Relaxed structures: ZnGa2SnN4

One point defect at a time was put into ZnGa2SnN4: N vacancy (next to 2 Ga and 2 Zn); Ga vacancy; N interstitial. The perfect cell has 32 atoms. Its lattice was held, and the atoms relaxed.

A neutral N vacancy (next to 2 Ga and 2 Zn) in ZnGa2SnN4 (Pmm2), 32-atom cell, relaxed in r2SCAN:
{"group": "Fmm2", "cell": {"a": 13.099, "b": 13.123, "c": 9.267}, "sites": [["Ga", "8d", 0.1089, 0, 0.9969], ["Ga", "8d", 0.1175, 0, 0.5008], ["Ga", "16e", 0.1182, 0.2491, 0.0011], ["N", "4a", 0, 0, 0.3812], ["N", "8b", 0.25, 0.25, 0.3856], ["N", "8c", 0, 0.2492, 0.8824], ["N", "8d", 0.2482, 0, 0.8868], ["N", "16e", 0.1226, 0.1244, 0.1161], ["N", "16e", 0.1232, 0.1246, 0.6184], ["Sn", "16e", 0.2489, 0.1241, 0.247], ["Zn", "8c", 0, 0.1243, 0.2558], ["Zn", "8c", 0, 0.136, 0.7464]]}

A neutral N vacancy (next to 2 Ga and 2 Zn) in ZnGa2SnN4 (Pmm2), 32-atom cell, relaxed in PBEsol:
{"group": "Fmm2", "cell": {"a": 13.086, "b": 13.113, "c": 9.257}, "sites": [["Ga", "8d", 0.1086, 0, 0.9964], ["Ga", "8d", 0.1175, 0, 0.5006], ["Ga", "16e", 0.1181, 0.2492, 0.0011], ["N", "4a", 0, 0, 0.38], ["N", "8b", 0.25, 0.25, 0.3861], ["N", "8c", 0, 0.2493, 0.8815], ["N", "8d", 0.2478, 0, 0.8875], ["N", "16e", 0.1218, 0.1243, 0.1161], ["N", "16e", 0.1225, 0.1245, 0.6188], ["Sn", "16e", 0.2488, 0.1241, 0.2467], ["Zn", "8c", 0, 0.1245, 0.2557], ["Zn", "8c", 0, 0.1352, 0.7473]]}

A neutral Ga vacancy in ZnGa2SnN4 (Pmm2), 32-atom cell, spin-polarized, relaxed in r2SCAN:
31
Lattice="0 6.5493 4.6337 0 -6.5493 4.6337 6.5617 0 4.6337" pbc="T T T"
N 0 -0.028 1.115
Zn 1.609 0.015 2.288
N 1.899 -1.574 3.398
N 1.648 1.632 3.552
Ga 3.347 -1.565 4.648
Ga 3.271 1.526 4.63
Ga 0 1.579 4.588
Ga 0 5.003 4.633
Ga 0 -5.026 4.655
N 0 -3.399 5.717
N 3.292 -3.3 5.698
N 3.27 3.25 5.698
N 0 3.296 5.73
N 3.286 -0.019 5.755
N 0 0.28 5.951
Sn 1.612 -3.268 6.933
Zn 1.667 -0.026 6.924
Zn 4.952 0.015 6.922
Sn 4.949 3.282 6.933
Sn 4.922 -3.302 7.006
Sn 1.64 3.247 7.006
N 4.663 -1.574 8.032
N 4.913 -4.948 8.206
N 1.607 -1.634 8.176
N 1.648 1.601 8.206
N 4.913 1.632 8.186
N 4.955 4.915 8.176
Ga 3.215 -1.565 9.281
Ga 3.291 1.526 9.264
N 3.275 -0.019 10.389
Zn 4.895 -0.026 11.558

A neutral Ga vacancy in ZnGa2SnN4 (Pmm2), 32-atom cell, spin-polarized, relaxed in PBEsol (doubtful):
31
Lattice="0 6.5428 4.6285 0 -6.5428 4.6285 6.5565 0 4.6285" pbc="T T T"
N 0 -0.03 1.121
Zn 1.613 -0.007 2.3
N 1.854 -1.566 3.422
N 1.647 1.616 3.541
Ga 0 -5.015 4.644
Ga 3.314 -1.567 4.626
Ga 3.27 1.532 4.621
Ga 0 1.575 4.589
Ga 0 4.988 4.625
N 0 -3.402 5.714
N 3.292 -3.299 5.682
N 3.265 3.244 5.682
N 0 3.291 5.714
N 3.28 -0.015 5.75
N 0 0.269 5.949
Sn 1.618 -3.264 6.923
Zn 1.661 -0.021 6.916
Zn 4.943 -0.007 6.929
Sn 4.939 3.279 6.923
Sn 4.921 -3.268 7.012
Sn 1.635 3.274 7.012
N 4.703 -1.566 8.05
N 4.913 -4.953 8.185
N 1.608 -1.617 8.159
N 1.644 1.59 8.185
N 4.91 1.616 8.169
N 4.949 4.925 8.159
Ga 3.287 1.532 9.25
Ga 3.242 -1.567 9.254
N 3.277 -0.015 10.379
Zn 4.896 -0.021 11.545

A neutral N interstitial in ZnGa2SnN4 (Pmm2), 32-atom cell, spin-polarized, relaxed in r2SCAN:
{"group": "Fmm2", "cell": {"a": 13.099, "b": 13.123, "c": 9.267}, "sites": [["Ga", "8d", 0.1145, 0, 0.5056], ["Ga", "8d", 0.133, 0, 0.0183], ["Ga", "16e", 0.1182, 0.2475, 0.0031], ["N", "4a", 0, 0, 0.3843], ["N", "8b", 0.25, 0.25, 0.389], ["N", "8c", 0, 0.2476, 0.8848], ["N", "8d", 0.052, 0, 0.854], ["N", "8d", 0.2417, 0, 0.3911], ["N", "16e", 0.1251, 0.1279, 0.6151], ["N", "16e", 0.1258, 0.1258, 0.1259], ["Sn", "16e", 0.2465, 0.1246, 0.7539], ["Zn", "8c", 0, 0.1248, 0.2619], ["Zn", "8c", 0, 0.1352, 0.7435]]}

A neutral N interstitial in ZnGa2SnN4 (Pmm2), 32-atom cell, spin-polarized, relaxed in PBEsol:
{"group": "C2", "cell": {"a": 13.086, "b": 9.257, "c": 9.263, "beta": 134.94}, "sites": [["Ga", "4c", 0.1144, 0.4943, 0], ["Ga", "4c", 0.1291, 0.9971, 0.4946], ["Ga", "4c", 0.133, 0.9818, 0], ["Ga", "4c", 0.1345, 0.4971, 0.5055], ["N", "2a", 0, 0.6167, 0], ["N", "2b", 0, 0.1103, 0.5], ["N", "2b", 0, 0.6103, 0.5], ["N", "4c", 0.0008, 0.8735, 0.2516], ["N", "4c", 0.0036, 0.3849, 0.2559], ["N", "4c", 0.0516, 0.147, 0.9999], ["N", "4c", 0.2417, 0.608, 0], ["N", "4c", 0.2477, 0.8849, 0.7441], ["N", "4c", 0.2477, 0.1159, 0.4954], ["N", "4c", 0.2492, 0.3736, 0.7484], ["Sn", "4c", 0.1219, 0.2461, 0.751], ["Sn", "4c", 0.1291, 0.7461, 0.751], ["Zn", "4c", 0.1249, 0.7379, 0.2497], ["Zn", "4c", 0.1359, 0.2568, 0.2718]]}
